Computed properties of Fe6As2P (P-6)

This crystal was derived from Fe2P (P-62m) by replacing 66.7% of the P by As in an ordered pattern.

VASP relaxed the cell in PBE, with PBE PAW potentials (P, Fe, As), a 450 eV cutoff, Gaussian smearing of 0.1 eV. That geometry also served for r2SCAN (VASP). A copy was also relaxed with the machine-learned potential PET-OMat-S.

Computing times, on virtual CPUs of a shared server
Method | k-points | One run
PBE (VASP) | 7×7×10 | 98 s on 6 CPUs
r2SCAN (VASP) | 7×7×10 | 4.3 min on 12 CPUs
PET-OMat-S | n/a | under 1 s on 1 CPU
One run is the wall time to compute the 9-atom cell from scratch, at fixed geometry with those k-points, plus any analysis of its bands, orbitals and charges, which differs between methods.

The density of states is a broadened average over interpolated bands, and can be 20% or more from the value at the Fermi level itself. The formation energy's elemental references include orthorhombic P. The spins were started parallel, and another order may lie lower.

{"space_group": "P-6 (No. 174)", "abc_angstrom": [5.968, 5.968, 3.537], "angles": [90, 90, 120], "sites": [["As", "1e", 0.6667, 0.3333, 0], ["P", "1a", 0, 0, 0], ["As", "1d", 0.3333, 0.6667, 0.5], ["Fe", "3k", 0.3059, 0.0685, 0.5], ["Fe", "3j", 0.3234, 0.4007, 0]]}

Formation energy (eV/atom): PBE gives −0.198, PET-OMat-S gives −0.175
Spin moment per atom (μB): PBE gives 1.01, r2SCAN gives 1.28
Volume per atom (Å³): PBE gives 12.12, PET-OMat-S gives 12.05
Bulk modulus (GPa): PET-OMat-S gives 160
Density of states within 0.4 eV of E_F (states/eV per atom): PBE gives 0.97, r2SCAN gives 0.80

It has no band gap in PBE, and the states at the Fermi level are mainly Fe d.

At 0 K, PET-OMat-S finds no imaginary vibration in a supercell of 72 atoms. Its PBE energy of mixing from Fe2P and Fe2As in the P-62m structure is +4 meV/atom.